Relaxed structures: TiFeO3

Biaxial strain was applied to TiFeO3 in the (0001) plane. Positive strain is tensile. The atoms and the rest of the lattice relaxed, so that the only stress is the imposed one.

TiFeO3 (R3c), -1% biaxial strain in the (0001) plane, spin-polarized, relaxed in PBE (VASP):
{"group": "R3c", "cell": {"a": 5.064, "c": 13.958}, "sites": [["Fe", "6a", 0, 0, 0.0049], ["O", "18b", 0.0293, 0.3425, 0.2712], ["Ti", "6a", 0, 0, 0.2045]]}

TiFeO3 (R3c), -0.5% biaxial strain in the (0001) plane, spin-polarized, relaxed in PBE (VASP):
{"group": "R3c", "cell": {"a": 5.089, "c": 13.886}, "sites": [["Fe", "6a", 0, 0, 0.0047], ["O", "18b", 0.0298, 0.3423, 0.2712], ["Ti", "6a", 0, 0, 0.2047]]}

TiFeO3 (R3c), +0.5% biaxial strain in the (0001) plane, spin-polarized, relaxed in PBE (VASP):
{"group": "R3c", "cell": {"a": 5.14, "c": 13.75}, "sites": [["Fe", "6a", 0, 0, 0.4958], ["O", "18b", 0.0086, 0.3642, 0.0622], ["Ti", "6a", 0, 0, 0.2946]]}

TiFeO3 (R3c), +1% biaxial strain in the (0001) plane, spin-polarized, relaxed in PBE (VASP):
{"group": "R3c", "cell": {"a": 5.166, "c": 13.681}, "sites": [["Fe", "6a", 0, 0, 0.496], ["O", "18b", 0.0085, 0.3647, 0.0622], ["Ti", "6a", 0, 0, 0.2943]]}

TiFeO3 (R3c), +1% biaxial strain in the (0001) plane, other dimensions held, spin-polarized, relaxed in PBE (VASP):
{"group": "R3c", "cell": {"a": 5.166, "c": 13.813}, "sites": [["Fe", "6a", 0, 0, 0.4958], ["O", "18b", 0.0083, 0.3651, 0.0624], ["Ti", "6a", 0, 0, 0.2941]]}
